Relaxed structures: LiNbF6

The amount of O in LiNbF6 was varied, by putting it in place of one F atom in cells of 32 and 8 atoms. In each cell the atoms and the lattice relaxed.

LiNbF6 (R-3), relaxed in PBEsol (VASP):
{"group": "R-3", "cell": {"a": 5.508, "c": 13.57}, "sites": [["F", "18f", 0.0097, 0.4731, 0.7476], ["Li", "3b", 0, 0, 0.5], ["Nb", "3a", 0, 0, 0]]}

O substituting for F in LiNbF6 (R-3), 4.17% O, spin-polarized, relaxed in PBEsol (VASP):
32
Lattice="-0.0362 6.3486 4.5216 -5.5345 -3.154 4.5369 5.4806 -3.1645 4.4636" pbc="T T T"
F -1.223 -0.807 1.207
Li -0.064 3.141 2.312
F 1.117 2.035 3.532
F -2.657 -0.072 3.613
F 0.087 4.713 3.569
Nb 2.688 1.581 4.521
Nb -2.819 1.571 4.563
F -0.158 -1.51 5.43
F -4.073 -3.68 5.629
F 1.465 -3.653 5.585
F -1.329 1.1 5.644
F -1.2 -3.956 5.684
F -4.007 0.745 5.8
F 1.499 0.725 5.768
Li -2.734 -4.693 6.712
Li -0.036 0.01 6.756
Li -2.802 4.771 6.788
F 3.845 -0.769 7.787
O -1.634 -0.737 7.794
F 1.206 4.021 7.778
F -2.543 -3.08 7.934
F 1.193 -1.105 7.923
F -1.475 3.718 7.875
F 3.995 3.737 7.867
F 0.106 1.556 8.055
Nb -0.056 -6.313 8.996
Nb -0.022 3.207 8.989
F -2.826 0.159 9.844
F -0.191 -4.688 9.974
F 2.507 0.055 9.968
F -1.444 -2.139 10.224
F 1.127 0.847 12.305

O substituting for F in LiNbF6 (R-3), 16.7% O, spin-polarized, relaxed in PBEsol (VASP):
8
Lattice="2.748 -4.7556 -0.0493 2.7831 4.776 -0.0395 -2.8325 1.5833 4.5385" pbc="T T T"
Nb 5.502 0.009 -0.063
F 2.636 -3.006 0.691
F 1.483 3.944 1.176
F 1.306 -0.487 1.31
Li -0.003 3.186 2.234
O 1.181 -2.401 3.295
F 1.182 1.991 3.341
F 0.314 4.776 3.525
